Relaxed structures: HoOs2Sn2

Hydrostatic pressure was applied to HoOs2Sn2. The atoms and the lattice relaxed at each pressure.

HoOs2Sn2 (I4/mmm), at 1 GPa, spin-polarized, relaxed in PBEsol:
{"group": "I4/mmm", "cell": {"a": 4.384, "c": 10.883}, "sites": [["Ho", "2a", 0, 0, 0], ["Os", "4d", 0, 0.5, 0.25], ["Sn", "4e", 0, 0, 0.3747]]}
